Relaxed structures: BaNiSnGe2

In BaNiSnGe2, a fraction x of the Ba atoms was replaced by Ca. Every composition used one cell of 15 atoms with 3 of these sites, and the atoms and the lattice relaxed.

BaNiSnGe2 (Fmm2), relaxed in r2SCAN (VASP):
{"group": "Fmm2", "cell": {"a": 6.536, "b": 6.554, "c": 10.336}, "sites": [["Ba", "4a", 0, 0, 0.9995], ["Ge", "8b", 0.25, 0.25, 0.258], ["Ni", "4a", 0, 0, 0.3418], ["Sn", "4a", 0, 0, 0.5967]]}

BaNiSnGe2 (Fmm2), relaxed in PBEsol (VASP):
{"group": "Fmm2", "cell": {"a": 6.463, "b": 6.483, "c": 10.228}, "sites": [["Ba", "4a", 0, 0, 0.0005], ["Ge", "8b", 0.25, 0.25, 0.2588], ["Ni", "4a", 0, 0, 0.3418], ["Sn", "4a", 0, 0, 0.5942]]}

Ba2CaNi3Sn3Ge6 (Fmm2), relaxed in PBEsol (VASP):
{"group": "Fmm2", "cell": {"a": 6.42, "b": 19.165, "c": 10.167}, "sites": [["Ba", "8c", 0, 0.1673, 0.4996], ["Ca", "4a", 0, 0, 0.0071], ["Ge", "8b", 0.25, 0.25, 0.2565], ["Ge", "16e", 0.245, 0.081, 0.7607], ["Ni", "4a", 0, 0, 0.3408], ["Ni", "8c", 0, 0.1658, 0.8426], ["Sn", "4a", 0, 0, 0.588], ["Sn", "8c", 0, 0.1632, 0.0932]]}

BaCa2Ni3Sn3Ge6 (Fmm2), relaxed in PBEsol (VASP):
{"group": "Fmm2", "cell": {"a": 6.342, "b": 18.929, "c": 10.13}, "sites": [["Ba", "4a", 0, 0, 0.0015], ["Ca", "8c", 0, 0.1649, 0.4936], ["Ge", "8b", 0.25, 0.25, 0.2368], ["Ge", "16e", 0.2445, 0.086, 0.7421], ["Ni", "4a", 0, 0, 0.6566], ["Ni", "8c", 0, 0.1674, 0.1581], ["Sn", "4a", 0, 0, 0.4075], ["Sn", "8c", 0, 0.1708, 0.9133]]}

CaNiSnGe2 (Fmm2), relaxed in r2SCAN (VASP):
{"group": "Fmm2", "cell": {"a": 6.277, "b": 6.286, "c": 10.156}, "sites": [["Ca", "4a", 0, 0, 0.0041], ["Ge", "8b", 0.25, 0.25, 0.2595], ["Ni", "4a", 0, 0, 0.3437], ["Sn", "4a", 0, 0, 0.5873]]}

CaNiSnGe2 (Fmm2), relaxed in PBEsol (VASP):
{"group": "Fmm2", "cell": {"a": 6.233, "b": 6.24, "c": 10.125}, "sites": [["Ca", "4a", 0, 0, 0.0049], ["Ge", "8b", 0.25, 0.25, 0.2599], ["Ni", "4a", 0, 0, 0.3434], ["Sn", "4a", 0, 0, 0.5859]]}
